Sn2SSeTe2 (Cm)

This crystal was modelled from Mo2SSeTe2 (Cm; itself made from MoTe2 by substitution) by replacing Mo by Sn.

How was it computed?
We optimised the atoms and lattice with plane-wave rVV10 in the DFT code, keeping the symmetry. We then ran r2SCAN+rVV10 on the result.

Computing times, on virtual CPUs of a shared Intel Xeon (Granite Rapids) server
Method | k-points | One run
rVV10 | 9×5×9 | 1.8 min on 16 CPUs
r2SCAN+rVV10 | 9×5×9 | 3.9 min on 6 CPUs
One run is the wall time to compute the 12-atom cell from scratch, at fixed geometry with those k-points, plus any analysis of its bands, orbitals and charges, which differs between methods.

An atom moved by 0.8 Å as the cell relaxed, so its bonds may not be those that it was built with. The cell's proportions changed by 41% as it relaxed. A machine-learned potential finds that this structure, once disturbed, distorts and gains at least 28 meV per atom. The density of states is a broadened average over interpolated bands, and can be 20% or more from the value at the Fermi level itself. The formation energy's elemental references include the S8 molecule. The geometry comes from the rVV10 functional, which tends to make lattice constants too large, by up to about 3%.

Where are the atoms?
The crystal is monoclinic (Cm). Its primitive cell in fractional coordinates:
a, b, c = 4.408, 6.91, 13.063 Å; α, β, γ = 105.92°, 99.71°, 90°
S 0.7906 0.1905 0.5812
S 0.0664 0.7355 0.1327
Se 0.9372 0.2642 0.8743
Se 0.2897 0.6711 0.5793
Sn 0.6201 0.9272 0.2402
Sn 0.877 0.5398 0.7541
Sn 0.1194 0.4567 0.2387
Sn 0.3761 0.0571 0.7522
Te 0.5505 0.22 0.101
Te 0.7139 0.3262 0.4277
Te 0.2122 0.8347 0.4244
Te 0.447 0.7768 0.8941

What does the calculation predict?
Formation energy (eV/atom): rVV10 gives −0.147
Volume per atom (Å³): rVV10 gives 31.39
Density of states within 0.4 eV of E_F (states/eV per atom): rVV10 gives 0.43, r2SCAN+rVV10 gives 0.38

It has no band gap in rVV10, and the states at the Fermi level are mainly Te p and Se p.